Relaxed structures: TaNbN2

In TaNbN2, every N atom was replaced by C or P. Each began in the structure of TaNbN2, and the atoms and the lattice relaxed within its symmetry.

TaNbN2 (Pmm2), relaxed in SCAN (VASP):
{"group": "Pmm2", "cell": {"a": 2.876, "b": 2.937, "c": 5.088}, "sites": [["N", "1a", 0, 0, 0.3375], ["N", "1b", 0, 0.5, 0.8292], ["Nb", "1d", 0.5, 0.5, 0.1676], ["Ta", "1c", 0.5, 0, 0.6657]]}

TaNbC2 (Pmm2), relaxed in SCAN (VASP):
{"group": "Pmm2", "cell": {"a": 2.857, "b": 3.04, "c": 5.269}, "sites": [["C", "1a", 0, 0, 0.3368], ["C", "1b", 0, 0.5, 0.8297], ["Nb", "1d", 0.5, 0.5, 0.167], ["Ta", "1c", 0.5, 0, 0.6664]]}

TaNbP2 (Pmm2), relaxed in SCAN (VASP):
{"group": "Pmm2", "cell": {"a": 3.307, "b": 3.312, "c": 5.736}, "sites": [["Nb", "1d", 0.5, 0.5, 0.8328], ["P", "1a", 0, 0, 0.6655], ["P", "1c", 0.5, 0, 0.1678], ["Ta", "1b", 0, 0.5, 0.3338]]}

TaNbC2 (Pmm2), held on the lattice of TaNbN2, relaxed in SCAN (VASP):
{"group": "Pmm2", "cell": {"a": 2.876, "b": 2.937, "c": 5.088}, "sites": [["C", "1a", 0, 0, 0.3359], ["C", "1b", 0, 0.5, 0.8305], ["Nb", "1d", 0.5, 0.5, 0.167], ["Ta", "1c", 0.5, 0, 0.6666]]}
